Relaxed structures: Rb2CoSe2

One point defect at a time was put into Rb2CoSe2: Se vacancy; Co interstitial. The perfect cell has 30 atoms. Its lattice was held, and the atoms relaxed.

Rb2CoSe2 (Ibam), spin-polarized, not the ground state, relaxed in r2SCAN:
{"group": "Ibam", "cell": {"a": 7.177, "b": 13.73, "c": 6.498}, "sites": [["Co", "4b", 0, 0.5, 0.25], ["Rb", "8j", 0.169, 0.1456, 0.5], ["Se", "8j", 0.1775, 0.4008, 0.5]]}

A neutral Se vacancy in Rb2CoSe2 (Ibam), 30-atom cell, spin-polarized, not the ground state, relaxed in r2SCAN:
29
Lattice="3.5884 6.8648 -3.2491 -3.5884 6.8648 3.2491 7.1768 0 12.9965" pbc="T T T"
Co 3.425 6.55 -2.009
Se 2.451 5.641 0.021
Rb 1.136 8.783 -0.035
Co 3.434 6.576 2.026
Rb -1.284 8.956 3.12
Se -2.168 5.421 3.198
Se 2.302 8.337 3.202
Rb 1.125 4.944 3.348
Se 5.047 5.467 3.292
Rb 2.31 11.769 3.27
Co 3.679 6.857 4.712
Se 2.25 5.564 6.432
Rb 5.953 4.869 6.544
Se 4.866 8.202 6.492
Rb 1.471 8.909 6.469
Rb 4.902 11.704 6.523
Rb 2.38 2.068 6.639
Co 3.555 6.862 8.089
Rb 8.246 4.859 9.628
Se 4.813 5.515 9.744
Se 2.274 8.226 9.736
Rb 5.929 8.879 9.741
Rb 4.84 1.973 9.813
Se 9.559 8.356 9.811
Se 5.909 12.4 9.795
Co 3.548 6.894 11.406
Rb 5.961 4.946 12.918
Se 4.832 8.253 13.006
Co 3.645 6.824 14.767

A neutral Se vacancy in Rb2CoSe2 (Ibam), 30-atom cell, spin-polarized, not the ground state, relaxed in PBEsol:
29
Lattice="3.5696 6.7667 -3.1035 -3.5696 6.7667 3.1035 7.1392 0 12.4141" pbc="T T T"
Co 3.437 6.569 -1.903
Se 2.502 5.57 -0.002
Rb 1.175 8.661 -0.019
Co 3.414 6.574 1.907
Se -2.189 5.402 3.038
Rb 1.137 4.831 3.126
Se 2.296 8.173 3.116
Rb -1.263 8.765 3.07
Rb 2.272 11.6 3.123
Se 4.921 5.411 3.174
Co 3.56 6.743 4.626
Rb 2.311 1.961 6.248
Rb 5.937 4.819 6.25
Se 2.256 5.466 6.185
Se 4.823 8.078 6.209
Rb 1.436 8.802 6.226
Rb 4.828 11.547 6.227
Co 3.547 6.747 7.781
Rb 4.796 1.956 9.313
Rb 8.281 4.766 9.269
Se 4.817 5.442 9.306
Se 2.275 8.093 9.31
Se 9.509 8.199 9.306
Rb 5.911 8.753 9.295
Se 5.907 12.234 9.333
Co 3.56 6.777 10.832
Rb 5.946 4.878 12.352
Se 4.837 8.107 12.407
Co 3.59 6.76 14.003

A neutral Co interstitial in Rb2CoSe2 (Ibam), 30-atom cell, spin-polarized, not the ground state, relaxed in r2SCAN:
31
Lattice="3.5884 6.8648 -3.2491 -3.5884 6.8648 3.2491 7.1768 0 12.9965" pbc="T T T"
Co 3.591 6.863 -1.668
Rb 1.23 8.858 -0.071
Se 2.359 5.516 0.001
Co 3.545 6.962 1.635
Rb -1.28 8.888 3.12
Se 1.188 1.445 3.186
Se -2.265 5.505 3.237
Se 2.302 8.337 3.238
Rb 1.232 5.017 3.297
Se 4.77 5.584 3.268
Rb 2.357 11.813 3.252
Co 3.706 7.074 4.942
Se 5.296 8.545 6.13
Rb 2.45 2.163 6.241
Rb 0.893 9.029 6.168
Rb 5.969 5.044 6.553
Se 2.384 5.725 6.64
Rb 4.435 11.715 6.693
Co 3.496 7.857 7.362
Co 3.387 6.16 8.847
Rb 5.045 1.967 9.636
Se 9.534 8.153 9.642
Se 2.476 8.308 9.555
Rb 6.09 8.78 9.591
Se 5.977 12.323 9.626
Rb 8.602 4.745 9.683
Se 5.266 5.317 9.896
Co 3.774 6.749 11.231
Se 4.958 8.138 12.902
Rb 6.089 4.775 13.101
Co 3.648 6.792 14.513

A neutral Co interstitial in Rb2CoSe2 (Ibam), 30-atom cell, spin-polarized, not the ground state, relaxed in PBEsol:
31
Lattice="3.5696 6.7667 -3.1035 -3.5696 6.7667 3.1035 7.1392 0 12.4141" pbc="T T T"
Co 3.557 6.788 -1.417
Rb 1.195 8.772 -0.107
Se 2.327 5.437 0.07
Co 3.547 6.896 1.518
Se 2.263 8.261 3.032
Rb -1.334 8.74 2.991
Se 1.181 1.503 3.069
Se -2.34 5.501 3.131
Se 4.807 5.621 3.098
Rb 2.378 11.69 3.094
Rb 1.21 5.005 3.184
Co 3.625 7.087 4.561
Se 5.259 8.371 5.832
Rb 0.885 9.02 5.916
Rb 2.563 2.128 5.968
Rb 5.891 4.988 6.237
Se 2.402 5.642 6.27
Rb 4.461 11.525 6.321
Co 3.451 7.667 6.96
Co 3.463 6.027 8.414
Se 2.525 8.098 9.137
Rb 6.01 8.575 9.149
Rb 5.001 1.921 9.198
Se 9.522 7.948 9.224
Se 5.934 12.084 9.226
Rb 8.558 4.698 9.289
Se 5.22 5.199 9.541
Co 3.717 6.568 10.852
Se 4.94 7.996 12.297
Rb 6.06 4.638 12.598
Co 3.639 6.693 13.767
